Relaxed structures: Ti4SiN2

In Ti4SiN2, one N atom in 12 was replaced by C or O. All runs used one cell of 42 atoms, in which the atoms and the lattice relaxed.

Ti4SiN2 (Cmcm), relaxed in r2SCAN+D3(BJ):
{"group": "Cmcm", "cell": {"a": 3.129, "b": 10.078, "c": 10.559}, "sites": [["N", "8f", 0, 0.3652, 0.0614], ["Si", "4c", 0, 0.1079, 0.25], ["Ti", "4a", 0, 0, 0], ["Ti", "4c", 0, 0.4181, 0.25], ["Ti", "8f", 0, 0.2633, 0.6063]]}

Ti4SiN2 (Cmcm), relaxed in HSE12s:
{"group": "Cmcm", "cell": {"a": 3.122, "b": 10.048, "c": 10.539}, "sites": [["N", "8f", 0, 0.3637, 0.0618], ["Si", "4c", 0, 0.1052, 0.25], ["Ti", "4a", 0, 0, 0], ["Ti", "4c", 0, 0.4165, 0.25], ["Ti", "8f", 0, 0.2649, 0.6064]]}

C substituting for N in Ti4SiN2 (Cmcm), 1 in 12, relaxed in r2SCAN:
42
Lattice="4.7189 5.0778 -0.0013 -4.7189 5.0778 -0.0013 0 -0.0029 10.6292" pbc="T T T"
C -3.146 3.714 0.646
N 0.005 3.707 0.652
N 3.141 3.707 0.652
Ti -1.566 2.407 1.123
Ti 1.573 2.405 1.125
Ti -0.007 7.485 1.122
Si -0.005 1.102 2.66
Ti -0.001 4.244 2.658
Ti 3.147 4.244 2.658
Ti -3.146 4.259 2.683
Si -1.568 6.18 2.659
Si 1.573 6.181 2.657
Ti -1.574 2.406 4.196
Ti 1.573 2.406 4.19
Ti 0.001 7.484 4.195
N -3.146 3.705 4.674
N 0.001 3.706 4.66
N 3.145 3.706 4.66
Ti -1.572 5.075 5.322
Ti 1.573 5.074 5.313
Ti 4.718 5.075 5.322
N -3.146 6.449 5.967
N -0.001 6.443 5.969
N 3.147 6.443 5.969
Ti -0.001 2.668 6.44
Ti -1.572 7.746 6.439
Ti 1.573 7.74 6.439
Si -1.576 3.981 7.965
Si 1.573 3.976 7.973
Ti -3.146 5.916 7.968
Ti -0.003 5.899 7.965
Ti 3.149 5.899 7.965
Si 0.003 9.059 7.964
Ti -0.004 2.67 9.498
Ti -1.569 7.748 9.497
Ti 1.573 7.731 9.481
N -0.002 6.444 9.97
N 3.148 6.444 9.97
N -3.146 6.458 9.967
Ti -4.711 5.074 10.622
Ti -1.581 5.074 10.622
Ti 1.573 5.071 10.621

C substituting for N in Ti4SiN2 (Cmcm), 1 in 12, relaxed in PBEsol:
42
Lattice="4.6803 5.0344 -0.0025 -4.6803 5.0344 -0.0025 0 -0.0053 10.5914" pbc="T T T"
C -3.12 3.687 0.644
N 0.003 3.681 0.65
N 3.117 3.681 0.65
Ti -1.551 2.391 1.111
Ti 1.56 2.393 1.111
Ti -0.009 7.426 1.109
Si -0.004 1.11 2.649
Ti 0 4.206 2.648
Ti 3.12 4.206 2.648
Si -1.557 6.144 2.647
Si 1.56 6.148 2.645
Ti -3.12 4.218 2.673
Ti -1.561 2.393 4.19
Ti 1.56 2.393 4.184
Ti 0.001 7.427 4.188
N 0.001 3.679 4.643
N 3.119 3.679 4.643
N -3.12 3.678 4.655
Ti -1.559 5.03 5.302
Ti 1.56 5.03 5.293
Ti 4.68 5.03 5.302
N -3.12 6.385 5.945
N 0 6.38 5.946
N 3.121 6.38 5.946
Ti -0.001 2.635 6.407
Ti -1.559 7.669 6.404
Ti 1.56 7.664 6.405
Si -1.563 3.926 7.937
Si 1.56 3.921 7.943
Ti -0.002 5.849 7.935
Ti 3.123 5.849 7.935
Ti -3.12 5.865 7.939
Si 0.003 8.96 7.934
Ti -0.003 2.638 9.473
Ti -1.557 7.672 9.471
Ti 1.56 7.656 9.453
N -3.12 6.392 9.931
N 0 6.382 9.933
N 3.121 6.382 9.933
Ti -4.677 5.031 10.582
Ti -1.563 5.031 10.582
Ti 1.56 5.027 10.583

C substituting for N in Ti4SiN2 (Cmcm), 1 in 12, relaxed in r2SCAN+D3(BJ):
42
Lattice="4.6928 5.0481 -0.0013 -4.6928 5.0481 -0.0013 0 -0.0028 10.5817" pbc="T T T"
C -3.129 3.693 0.643
N 0.005 3.687 0.649
N 3.124 3.687 0.649
Ti -1.557 2.39 1.121
Ti 1.564 2.388 1.123
Ti -0.007 7.438 1.12
Si -0.004 1.094 2.648
Ti -0.001 4.22 2.647
Ti 3.129 4.22 2.647
Si -1.56 6.142 2.647
Si 1.564 6.144 2.645
Ti -3.129 4.234 2.671
Ti -1.566 2.389 4.175
Ti 1.564 2.389 4.169
Ti 0.001 7.437 4.173
N 0.001 3.686 4.64
N 3.128 3.686 4.64
N -3.129 3.685 4.653
Ti -1.564 5.045 5.299
Ti 1.564 5.044 5.289
Ti 4.692 5.045 5.299
N -3.129 6.409 5.94
N -0.001 6.403 5.942
N 3.129 6.403 5.942
Ti -0.001 2.656 6.414
Ti -1.563 7.704 6.413
Ti 1.564 7.697 6.413
Si -1.568 3.959 7.93
Si 1.564 3.954 7.937
Ti -3.129 5.881 7.933
Ti -0.003 5.864 7.929
Ti 3.131 5.864 7.929
Si 0.004 9.007 7.929
Ti 1.564 7.689 9.436
Ti -0.004 2.657 9.453
Ti -1.56 7.705 9.452
N -3.129 6.419 9.923
N -0.002 6.405 9.926
N 3.13 6.405 9.926
Ti -4.686 5.045 10.574
Ti -1.571 5.045 10.574
Ti 1.564 5.042 10.574

C substituting for N in Ti4SiN2 (Cmcm), 1 in 12, relaxed in HSE06:
42
Lattice="4.7015 5.0447 -0.0006 -4.7015 5.0447 -0.0006 0 -0.0012 10.5764" pbc="T T T"
C -3.134 3.686 0.646
N 0.006 3.678 0.654
N 3.129 3.678 0.654
Ti -1.561 2.391 1.116
Ti 1.567 2.386 1.118
Ti -0.007 7.435 1.115
Si -0.004 1.086 2.648
Ti -0.001 4.214 2.646
Ti 3.135 4.214 2.646
Si -1.563 6.131 2.647
Si 1.567 6.134 2.644
Ti -3.134 4.228 2.673
Ti -1.568 2.388 4.178
Ti 1.567 2.388 4.172
Ti 0.001 7.433 4.178
N -3.134 3.677 4.647
N 0.001 3.678 4.633
N 3.133 3.678 4.633
Ti -1.566 5.043 5.297
Ti 1.567 5.042 5.287
Ti 4.7 5.043 5.297
N -3.134 6.412 5.942
N -0.001 6.406 5.944
N 3.135 6.406 5.944
Ti -0.001 2.655 6.405
Ti -1.566 7.7 6.405
Ti 1.567 7.692 6.404
Si -1.571 3.964 7.926
Si 1.567 3.959 7.933
Ti -3.134 5.884 7.93
Ti -0.003 5.864 7.926
Ti 3.137 5.864 7.926
Si 0.004 9.009 7.925
Ti 1.567 7.684 9.437
Ti -0.004 2.657 9.454
Ti -1.563 7.701 9.453
N -3.134 6.423 9.914
N -0.003 6.408 9.918
N 3.138 6.408 9.918
Ti -4.691 5.042 10.57
Ti -1.578 5.042 10.57
Ti 1.567 5.038 10.569

C substituting for N in Ti4SiN2 (Cmcm), 1 in 12, relaxed in HSE12s:
42
Lattice="4.6875 5.034 0.0016 -4.6875 5.034 0.0016 0 0.0033 10.5567" pbc="T T T"
C -3.125 3.674 0.645
N 0.006 3.665 0.653
N 3.119 3.665 0.653
Ti -1.557 2.379 1.118
Ti 1.562 2.373 1.121
Ti -0.006 7.413 1.119
Si -0.005 1.07 2.644
Ti -0.001 4.198 2.643
Ti 3.126 4.198 2.643
Si -1.558 6.104 2.646
Si 1.562 6.106 2.642
Ti -3.125 4.213 2.671
Ti -1.564 2.373 4.167
Ti 1.562 2.373 4.16
Ti 0.001 7.407 4.169
N -3.125 3.665 4.641
N 0.001 3.666 4.627
N 3.124 3.666 4.627
Ti -1.561 5.035 5.288
Ti 1.562 5.033 5.28
Ti 4.686 5.035 5.288
N -3.125 6.408 5.934
N -0.001 6.401 5.936
N 3.126 6.401 5.936
Ti -0.001 2.665 6.399
Ti -1.562 7.699 6.401
Ti 1.562 7.691 6.4
Si -1.567 3.974 7.913
Si 1.562 3.97 7.919
Ti -3.125 5.883 7.917
Ti -0.003 5.863 7.913
Ti 3.128 5.863 7.913
Si 0.004 9.008 7.914
Ti -0.004 2.663 9.433
Ti -1.559 7.697 9.435
Ti 1.562 7.679 9.42
N -3.125 6.42 9.899
N -0.004 6.403 9.904
N 3.129 6.403 9.904
Ti -4.677 5.035 10.552
Ti -1.573 5.035 10.552
Ti 1.562 5.031 10.551

O substituting for N in Ti4SiN2 (Cmcm), 1 in 12, relaxed in r2SCAN:
42
Lattice="4.7246 5.0653 -0.0087 -4.7246 5.0653 -0.0087 0 -0.0183 10.6023" pbc="T T T"
Ti 1.575 5.067 0
N -0.003 3.701 0.645
N 3.152 3.701 0.645
O -3.15 3.698 0.658
Ti -1.546 2.366 1.135
Ti 1.575 2.387 1.12
Ti -0.029 7.431 1.127
Si 0.012 1.074 2.643
Ti 0.004 4.232 2.645
Ti 3.146 4.232 2.645
Si -1.587 6.139 2.634
Si 1.575 6.157 2.633
Ti -3.15 4.205 2.663
Ti -1.569 2.386 4.166
Ti 1.575 2.39 4.173
Ti -0.006 7.452 4.157
N -3.15 3.682 4.644
N 0 3.687 4.643
N 3.15 3.687 4.643
Ti -0.001 -0.009 5.3
Ti -1.574 5.057 5.291
Ti 1.575 5.056 5.293
N -3.15 6.421 5.943
N 0 6.426 5.938
N 3.15 6.426 5.938
Ti 0.002 2.655 6.421
Ti -1.577 7.72 6.412
Ti 1.575 7.722 6.415
Si 1.575 3.966 7.94
Ti -3.15 5.876 7.944
Ti 0.001 5.891 7.937
Ti 3.148 5.891 7.937
Si -0.003 9.025 7.942
Si -1.572 3.96 7.95
Ti 0.007 2.665 9.469
Ti -1.582 7.73 9.461
Ti 1.575 7.71 9.464
N -3.15 6.402 9.945
N 0.002 6.422 9.936
N 3.148 6.422 9.936
Ti -1.511 5.088 10.581
Ti 4.661 5.088 10.581

O substituting for N in Ti4SiN2 (Cmcm), 1 in 12, relaxed in PBEsol:
42
Lattice="4.6927 5.02 -0.0051 -4.6927 5.02 -0.0051 0 -0.0106 10.5547" pbc="T T T"
Ti 1.564 5.02 0.001
N 0.001 3.676 0.645
N 3.127 3.676 0.645
O -3.128 3.677 0.661
Ti -1.542 2.368 1.116
Ti 1.564 2.382 1.106
Ti -0.022 7.388 1.11
Si 0.009 1.093 2.633
Ti 0.003 4.198 2.636
Ti 3.125 4.198 2.636
Si -1.573 6.113 2.628
Si 1.564 6.126 2.627
Ti -3.128 4.178 2.655
Ti -1.56 2.382 4.16
Ti 1.564 2.383 4.166
Ti -0.004 7.402 4.155
N -3.128 3.662 4.627
N 0 3.666 4.624
N 3.128 3.666 4.624
Ti -1.563 5.015 5.272
Ti 1.564 5.015 5.272
Ti 4.691 5.015 5.272
N -3.128 6.36 5.921
N 0 6.364 5.917
N 3.128 6.364 5.917
Ti 0.001 2.624 6.384
Ti -1.566 7.644 6.379
Ti 1.564 7.646 6.383
Si -1.56 3.906 7.917
Si 1.564 3.911 7.908
Ti -3.128 5.826 7.913
Ti 0.002 5.84 7.906
Ti 3.127 5.84 7.906
Si -0.004 8.926 7.912
Ti 0.007 2.63 9.44
Ti -1.571 7.65 9.435
Ti 1.564 7.636 9.44
N -3.128 6.344 9.904
N 0.001 6.36 9.896
N 3.127 6.36 9.896
Ti -1.509 5.041 10.534
Ti 4.637 5.041 10.534

O substituting for N in Ti4SiN2 (Cmcm), 1 in 12, relaxed in r2SCAN+D3(BJ):
42
Lattice="4.6975 5.0355 -0.0084 -4.6975 5.0355 -0.0084 0 -0.0177 10.5552" pbc="T T T"
Ti 1.566 5.038 -0.001
N -0.003 3.68 0.642
N 3.134 3.68 0.642
O -3.132 3.68 0.652
Ti -1.538 2.35 1.133
Ti 1.566 2.371 1.119
Ti -0.028 7.386 1.124
Si 0.013 1.066 2.632
Ti -3.132 4.181 2.649
Ti 0.004 4.208 2.634
Ti 3.128 4.208 2.634
Si -1.578 6.102 2.623
Si 1.566 6.119 2.622
Ti -1.56 2.37 4.145
Ti -0.006 7.405 4.136
Ti 1.566 2.374 4.152
N -3.132 3.662 4.624
N 0 3.667 4.623
N 3.132 3.667 4.623
Ti -0.001 -0.009 5.276
Ti -1.565 5.027 5.268
Ti 1.566 5.027 5.271
N -3.132 6.382 5.916
N 0 6.387 5.912
N 3.132 6.387 5.912
Ti 0.002 2.643 6.395
Ti -1.568 7.678 6.387
Ti 1.566 7.68 6.39
Si -1.563 3.938 7.915
Si 1.566 3.944 7.905
Ti -3.132 5.842 7.909
Ti 0.001 5.857 7.902
Ti 3.131 5.857 7.902
Si -0.003 8.974 7.906
Ti 0.007 2.652 9.424
Ti -1.573 7.687 9.416
Ti 1.566 7.669 9.419
N -3.132 6.363 9.902
N 0.002 6.383 9.893
N 3.13 6.383 9.893
Ti -1.508 5.055 10.535
Ti 4.64 5.055 10.535

O substituting for N in Ti4SiN2 (Cmcm), 1 in 12, relaxed in HSE06:
42
Lattice="4.6963 5.0345 -0.0184 -4.6963 5.0345 -0.0184 0 -0.0385 10.5635" pbc="T T T"
Ti 1.565 5.041 -0.009
O -3.131 3.659 0.649
N -0.004 3.665 0.64
N 3.135 3.665 0.64
Ti -1.533 2.319 1.135
Ti 1.565 2.348 1.117
Ti -0.033 7.353 1.117
Si 0.014 1.04 2.63
Ti -3.131 4.158 2.64
Ti 0.003 4.186 2.629
Ti 3.127 4.186 2.629
Si -1.579 6.075 2.611
Si 1.565 6.091 2.61
Ti -1.559 2.352 4.144
Ti -0.007 7.386 4.125
Ti 1.565 2.356 4.154
N -3.131 3.64 4.612
N 0 3.645 4.615
N 3.131 3.645 4.615
Ti 0 -0.019 5.28
Ti -1.565 5.015 5.262
Ti 1.565 5.015 5.265
N -3.131 6.38 5.914
N 0 6.385 5.907
N 3.131 6.385 5.907
Ti 0.001 2.638 6.392
Ti -1.567 7.672 6.374
Ti 1.565 7.674 6.375
Si -1.562 3.942 7.913
Si 1.565 3.948 7.904
Ti -3.131 5.839 7.903
Ti 0.001 5.855 7.895
Ti 3.13 5.855 7.895
Si -0.003 8.976 7.895
Ti 0.008 2.656 9.425
Ti -1.573 7.69 9.406
Ti 1.565 7.666 9.412
N -3.131 6.356 9.893
N 0.002 6.378 9.88
N 3.129 6.378 9.88
Ti -1.493 5.046 10.541
Ti 4.624 5.046 10.541

O substituting for N in Ti4SiN2 (Cmcm), 1 in 12, relaxed in HSE12s:
42
Lattice="4.6819 5.0262 -0.0155 -4.6819 5.0262 -0.0155 0 -0.0325 10.5386" pbc="T T T"
Ti 1.561 5.034 -0.006
O -3.121 3.646 0.647
N -0.005 3.652 0.639
N 3.126 3.652 0.639
Ti -1.527 2.307 1.136
Ti 1.561 2.337 1.119
Ti -0.033 7.333 1.121
Si 0.014 1.026 2.626
Ti -3.121 4.145 2.633
Ti 0.004 4.174 2.624
Ti 3.118 4.174 2.624
Si -1.575 6.052 2.61
Si 1.561 6.069 2.609
Ti -1.554 2.34 4.132
Ti 1.561 2.344 4.141
Ti -0.007 7.366 4.116
N -3.121 3.631 4.603
N 0 3.636 4.607
N 3.121 3.636 4.607
Ti 0 -0.016 5.268
Ti -1.561 5.01 5.252
Ti 1.561 5.01 5.256
N -3.121 6.379 5.902
N 0 6.384 5.896
N 3.122 6.384 5.896
Ti 0.001 2.648 6.382
Ti -1.562 7.674 6.367
Ti 1.561 7.676 6.367
Si -1.558 3.954 7.895
Si 1.561 3.96 7.887
Ti -3.121 5.843 7.888
Ti 0.001 5.857 7.881
Ti 3.121 5.857 7.881
Si -0.003 8.98 7.88
Ti 0.007 2.665 9.401
Ti -1.568 7.691 9.386
Ti 1.561 7.667 9.39
N -3.121 6.357 9.875
N 0.003 6.379 9.862
N 3.119 6.379 9.862
Ti -1.491 5.043 10.521
Ti 4.612 5.043 10.521
